Relaxed structures: InGaPSb

In strained InGaPSb, one Ga atom in 9 was replaced by Sn or Pb. All runs used one cell of 36 atoms, in which the atoms and the lattice normal to the strained plane relaxed.

Sn substituting for Ga in InGaPSb (P3m1), under +2% of biaxial strain in the (0001) plane (on the ordered crystal's own axes), 1 in 9, relaxed in PBE:
{"group": "R3m", "cell": {"a": 13.076, "c": 21.349}, "sites": [["Ga", "3a", 0, 0, 0.492], ["Ga", "3a", 0, 0, 0.8288], ["Ga", "18c", 0.0049, 0.3348, 0.4924], ["In", "9b", 0.2201, 0.4401, 0.6738], ["In", "9b", 0.2206, 0.4413, 0.0088], ["In", "9b", 0.2212, 0.1106, 0.6752], ["P", "9b", 0.2138, 0.4276, 0.7948], ["P", "9b", 0.2217, 0.1108, 0.7964], ["P", "9b", 0.2221, 0.4443, 0.1296], ["Sb", "3a", 0, 0, 0.2905], ["Sb", "3a", 0, 0, 0.6188], ["Sb", "3a", 0, 0, 0.9561], ["Sb", "18c", 0.0001, 0.3349, 0.952], ["Sn", "3a", 0, 0, 0.1556]]}

Pb substituting for Ga in InGaPSb (P3m1), under +2% of biaxial strain in the (0001) plane (on the ordered crystal's own axes), 1 in 9, relaxed in PBE:
{"group": "R3m", "cell": {"a": 13.076, "c": 21.407}, "sites": [["Ga", "3a", 0, 0, 0.4918], ["Ga", "3a", 0, 0, 0.8313], ["Ga", "18c", 0.0092, 0.34, 0.4922], ["In", "9b", 0.2171, 0.4342, 0.6751], ["In", "9b", 0.2206, 0.1103, 0.3441], ["In", "9b", 0.222, 0.111, 0.6754], ["P", "9b", 0.2057, 0.4115, 0.794], ["P", "9b", 0.2215, 0.4429, 0.1308], ["P", "9b", 0.2219, 0.1109, 0.7966], ["Pb", "3a", 0, 0, 0.1459], ["Sb", "3a", 0, 0, 0.2873], ["Sb", "3a", 0, 0, 0.6189], ["Sb", "3a", 0, 0, 0.9598], ["Sb", "18c", 0.0003, 0.3306, 0.2847]]}
